Hexagonal HfTa2Zr3N6 from first principles

This crystal was modelled from HfTa2Nb3N6 (P-6m2; itself made from NbN by substitution) by replacing Nb by Zr.

Method
The geometry is from r2SCAN (our DFT code, 500 eV cutoff) under symmetry constraints. Values from the hybrid HSE06 (our DFT code) follow a separate relaxation.

Computing times, on virtual CPUs of a shared AMD EPYC server
Method | k-points | One run
r2SCAN (our DFT code) | 12×12×2 | 74 s on 1 CPU
r2SCAN+SOC (our DFT code) | 12×12×2 | 2.4 min on 4 CPUs
OFR2 (VASP) | 12×12×2 | not given
HSE06 (our DFT code) | 11×11×2 | 66 s on 6 CPUs
HISS (our DFT code) | 11×11×2 | 49 s on 6 CPUs
One run is the wall time to compute the 12-atom cell from scratch, at fixed geometry with those k-points, plus any analysis of its bands, orbitals and charges, which differs between methods.

The resistivity is only the part that phonons cause in a perfect, ordered crystal, by the Boltzmann equation with harmonic phonons and no thermal expansion. In tests, half of 74 compounds measured 1.1 to 2 times r2SCAN's value, or 1.2 to 2.1 times PBEsol's, in part from their defects. A quarter measured more, carbides often several times as much, and a few about a third less than was computed. Spin-orbit coupling is left out, and can matter with Hf or Ta: in tests with Ta, W, Re, Ir and Pt, leaving it out put the resistivity 4 to 36% low. The mean over directions is the inverse of the mean conductivity, and is near a polycrystal's value. HSE06 tends to make a metal's bands too wide and its moments too large, so a GGA is often nearer to measurement.

Structure
The crystal is hexagonal (P-6m2). Its primitive cell in extended XYZ format, in Å:
12
Lattice="3.0886 0 0 -1.5443 2.6748 0 0 0 16.604" pbc="T T T"
N 0 0 12.353
N 0 0 9.716
N 0 0 1.394
N 0 0 15.21
N 0 0 6.888
N 0 0 4.251
Zr 1.544 0.892 13.838
Zr 1.544 0.892 2.766
Zr 0 1.783 0
Hf 1.544 0.892 8.302
Ta 0 1.783 11.047
Ta 0 1.783 5.557

Properties
Property | Method and value
Formation energy (eV/atom) | r2SCAN gives −1.644, HSE06 gives −1.562
Volume per atom (Å³) | r2SCAN gives 11.43, HSE06 gives 11.30
Resistivity from phonons at 300 K (mean over directions), in μΩ cm | r2SCAN gives 52.2

It has no band gap in r2SCAN. It has none in HSE06 or HISS either. PBEsol in our DFT code disagrees on the resistivity from phonons at 300 K (mean over directions), giving 34.7 μΩ cm.

Stability
At 0 K, r2SCAN finds no imaginary vibration in a supercell of 600 atoms.